Computed properties of Sr2ZnO3 (Immm)

The starting structure is a calculated one from the Open Quantum Materials Database.

We optimised the atoms and lattice with plane-wave HSE06 in VASP, keeping the symmetry. We then ran r2SCAN+D3(BJ) (GPAW) on the result. For comparison we relaxed it with r2SCAN (VASP) and the machine-learned potential SevenNet-l3i5.

Computing times, on virtual CPUs of a shared Intel Xeon server
Method | k-points | One run
HSE06 (VASP) | 5×5×5 | not given
r2SCAN (VASP) | 7×7×7 | not given
r2SCAN+D3(BJ) (GPAW) | 7×7×7 | 17 min on 2 CPUs
MS-PBEl (VASP) | 7×7×7 | not given
HSE12s (VASP) | 4×4×4 | not given
SevenNet-l3i5 | n/a | under 1 s on 1 CPU
One run is the wall time to compute the 6-atom cell from scratch, at fixed geometry with those k-points, plus any analysis of its bands, orbitals and charges, which differs between methods. Semilocal runs correct the energies, forces and stresses of HSE06 (VASP) for a coarse k-mesh, and a single run's time leaves them out.

The HSE06 k-mesh is coarse, which can put its gap about 0.05 eV off.

Property | Method and value
Band gap (eV) | HSE06 gives 2.40, r2SCAN gives 1.44, r2SCAN+D3(BJ) gives 1.45
Formation energy (eV/atom) | HSE06 gives −2.285, r2SCAN gives −2.484, SevenNet-l3i5 gives −2.239
Volume per atom (Å³) | HSE06 gives 15.05, r2SCAN gives 15.01, SevenNet-l3i5 gives 15.33
Bulk modulus (GPa) | SevenNet-l3i5 gives 87
Harmonic-mean electron mass (m_e) | r2SCAN gives 0.412
Harmonic-mean hole mass (m_e) | r2SCAN gives 1.72
Shear modulus (GPa) | SevenNet-l3i5 gives 45
Debye temperature from elasticity (K) | SevenNet-l3i5 gives 392

Local-orbital LDA in the program SIESTA disagrees on the harmonic-mean electron mass, giving 0.594 m_e.

At 0 K, PBEsol in the program Quantum ESPRESSO finds it unstable, with imaginary vibration at the zone centre (down to 89i cm⁻¹).

data_Sr2ZnO3
_symmetry_space_group_name_H-M 'Immm'
_symmetry_Int_Tables_number 71
_cell_length_a 3.488
_cell_length_b 3.985
_cell_length_c 12.993
_cell_angle_alpha 90
_cell_angle_beta 90
_cell_angle_gamma 90
loop_
_atom_site_label
_atom_site_fract_x
_atom_site_fract_y
_atom_site_fract_z
O1 0 0.5 0
O2 0 0 0.1574
Zn1 0 0 0
Sr1 0 0 0.3496

Sr has 7 O at 2.50 to 2.65 Å; Zn has 4 O at 1.99 to 2.04 Å.